Relaxed structures: YbCoIn5

One point defect at a time was put into YbCoIn5: Co vacancy; Yb vacancy; Co interstitial. The perfect cell has 28 atoms. Its lattice was held, and the atoms relaxed.

YbCoIn5 (P4/mmm), relaxed in r2SCAN:
{"group": "P4/mmm", "cell": {"a": 4.537, "c": 7.449}, "sites": [["Co", "1b", 0, 0, 0.5], ["In", "1c", 0.5, 0.5, 0], ["In", "4i", 0, 0.5, 0.3061], ["Yb", "1a", 0, 0, 0]]}

YbCoIn5 (P4/mmm), relaxed in r2SCAN+rVV10:
{"group": "P4/mmm", "cell": {"a": 4.511, "c": 7.403}, "sites": [["Co", "1b", 0, 0, 0.5], ["In", "1c", 0.5, 0.5, 0], ["In", "4i", 0, 0.5, 0.3055], ["Yb", "1a", 0, 0, 0]]}

A neutral Co vacancy in YbCoIn5 (P4/mmm), 28-atom cell, relaxed in r2SCAN:
{"group": "I4/mmm", "cell": {"a": 9.074, "c": 14.897}, "sites": [["Co", "2b", 0, 0, 0.5], ["Co", "4c", 0, 0.5, 0], ["In", "8f", 0.25, 0.25, 0.25], ["In", "16n", 0, 0.2487, 0.097], ["In", "16n", 0, 0.2493, 0.4026], ["Yb", "4d", 0, 0.5, 0.25], ["Yb", "4e", 0, 0, 0.2496]]}

A neutral Co vacancy in YbCoIn5 (P4/mmm), 28-atom cell, relaxed in PBEsol:
{"group": "I4/mmm", "cell": {"a": 8.994, "c": 14.785}, "sites": [["Co", "2b", 0, 0, 0.5], ["Co", "4c", 0, 0.5, 0], ["In", "8f", 0.25, 0.25, 0.25], ["In", "16n", 0, 0.2482, 0.0972], ["In", "16n", 0, 0.2495, 0.4022], ["Yb", "4d", 0, 0.5, 0.25], ["Yb", "4e", 0, 0, 0.25]]}

A neutral Co vacancy in YbCoIn5 (P4/mmm), 28-atom cell, relaxed in r2SCAN+rVV10:
{"group": "I4/mmm", "cell": {"a": 9.021, "c": 14.805}, "sites": [["Co", "2b", 0, 0, 0.5], ["Co", "4c", 0, 0.5, 0], ["In", "8f", 0.25, 0.25, 0.25], ["In", "16n", 0, 0.2482, 0.0971], ["In", "16n", 0, 0.2494, 0.4023], ["Yb", "4d", 0, 0.5, 0.25], ["Yb", "4e", 0, 0, 0.2499]]}

A neutral Yb vacancy in YbCoIn5 (P4/mmm), 28-atom cell, relaxed in r2SCAN:
{"group": "I4/mmm", "cell": {"a": 9.074, "c": 14.897}, "sites": [["Co", "4d", 0, 0.5, 0.25], ["Co", "4e", 0, 0, 0.2571], ["In", "8h", 0.2397, 0.2397, 0], ["In", "16n", 0, 0.2426, 0.1519], ["In", "16n", 0, 0.2535, 0.3475], ["Yb", "2b", 0, 0, 0.5], ["Yb", "4c", 0, 0.5, 0]]}

A neutral Yb vacancy in YbCoIn5 (P4/mmm), 28-atom cell, relaxed in PBEsol:
{"group": "I4/mmm", "cell": {"a": 8.994, "c": 14.785}, "sites": [["Co", "4d", 0, 0.5, 0.25], ["Co", "4e", 0, 0, 0.2569], ["In", "8h", 0.2402, 0.2402, 0], ["In", "16n", 0, 0.2431, 0.1518], ["In", "16n", 0, 0.2532, 0.3484], ["Yb", "2b", 0, 0, 0.5], ["Yb", "4c", 0, 0.5, 0]]}

A neutral Yb vacancy in YbCoIn5 (P4/mmm), 28-atom cell, relaxed in r2SCAN+rVV10:
{"group": "I4/mmm", "cell": {"a": 9.021, "c": 14.805}, "sites": [["Co", "4d", 0, 0.5, 0.25], ["Co", "4e", 0, 0, 0.2572], ["In", "8h", 0.2397, 0.2397, 0], ["In", "16n", 0, 0.2426, 0.1517], ["In", "16n", 0, 0.2536, 0.348], ["Yb", "2b", 0, 0, 0.5], ["Yb", "4c", 0, 0.5, 0]]}

A neutral Co interstitial in YbCoIn5 (P4/mmm), 28-atom cell, spin-polarized, relaxed in r2SCAN:
{"group": "I4/mmm", "cell": {"a": 9.074, "c": 14.897}, "sites": [["Co", "2b", 0, 0, 0.5], ["Co", "8h", 0.2472, 0.2472, 0.5], ["In", "4d", 0, 0.5, 0.25], ["In", "4e", 0, 0, 0.2505], ["In", "16n", 0, 0.2499, 0.0966], ["In", "16n", 0, 0.2562, 0.401], ["Yb", "8f", 0.25, 0.25, 0.25]]}

A neutral Co interstitial in YbCoIn5 (P4/mmm), 28-atom cell, spin-polarized, relaxed in PBEsol:
{"group": "I4/mmm", "cell": {"a": 8.994, "c": 14.785}, "sites": [["Co", "2b", 0, 0, 0.5], ["Co", "8h", 0.2457, 0.2457, 0.5], ["In", "4d", 0, 0.5, 0.25], ["In", "4e", 0, 0, 0.2478], ["In", "16n", 0, 0.2515, 0.0967], ["In", "16n", 0, 0.2515, 0.4004], ["Yb", "8f", 0.25, 0.25, 0.25]]}

A neutral Co interstitial in YbCoIn5 (P4/mmm), 28-atom cell, spin-polarized, relaxed in r2SCAN+rVV10:
{"group": "I4/mmm", "cell": {"a": 9.021, "c": 14.805}, "sites": [["Co", "2b", 0, 0, 0.5], ["Co", "8h", 0.2471, 0.2471, 0.5], ["In", "4d", 0, 0.5, 0.25], ["In", "4e", 0, 0, 0.2506], ["In", "16n", 0, 0.2497, 0.0968], ["In", "16n", 0, 0.2565, 0.4007], ["Yb", "8f", 0.25, 0.25, 0.25]]}
